HfTi3Si2 (P-3m1)

This crystal was derived from HfTi3Al2 (P-3m1) by replacing Al by Si.

Our DFT code relaxed the cell in PBEsol, with our DFT code's soft PAW datasets, plane waves to 420 eV, Gaussian smearing of 0.1 eV. A copy was also relaxed with the machine-learned potential MACE-MPA-0 and r2SCAN (VASP).

Computing times, on virtual CPUs of a shared AMD EPYC server
Method | k-points | One run
PBEsol (our DFT code) | 9×9×6 | 26 s on 1 CPU
r2SCAN (VASP) | 9×9×6 | not given
r2SCAN-L (VASP) | 9×9×6 | not given
HSE06 (our DFT code) | 9×9×6 | 46 s on 6 CPUs
RPA@r2SCAN (VASP) | n/a | not given
MACE-MPA-0 | n/a | under 1 s on 1 CPU
One run is the wall time to compute the 6-atom cell from scratch, at fixed geometry with those k-points, plus any analysis of its bands, orbitals and charges, which differs between methods. The RPA's time for a cell covers about twenty starts of its program, on the primitive cell and several k-meshes, which count as one run.

Trigonal, P-3m1 (No. 164), with a = 4.444 Å, c = 5.420 Å
Si 2d (2/3, 1/3, 0.251)
Ti 1b (0, 0, 1/2), 2d (1/3, 2/3, 0.263)
Hf 1a (0, 0, 0)

Property | PBEsol | MACE-MPA-0 | r2SCAN
Formation energy (eV/atom) | −0.660 | −0.582 | −0.619
Volume per atom (Å³) | 15.45 | 15.90 | 15.76
Bulk modulus (GPa) | 149 | 155 | n/a
Shear modulus (GPa) | 82 | 78 | n/a
Debye temperature from elasticity (K) | 461 | 455 | n/a
Highest TO phonon at Γ (cm⁻¹) | 359 | 351 | n/a

It has no band gap in PBEsol.

At 0 K, PBEsol finds no imaginary vibration at the zone centre. The RPA's numerical error is about 5 meV per atom in a crystal with a clear gap and 15 in one without, or at times three times that, so it doesn't resolve smaller differences. In RPA@r2SCAN (VASP), at the PBEsol geometry and so with some strain energy, this crystal's formation energy from the elements is −0.539 eV/atom.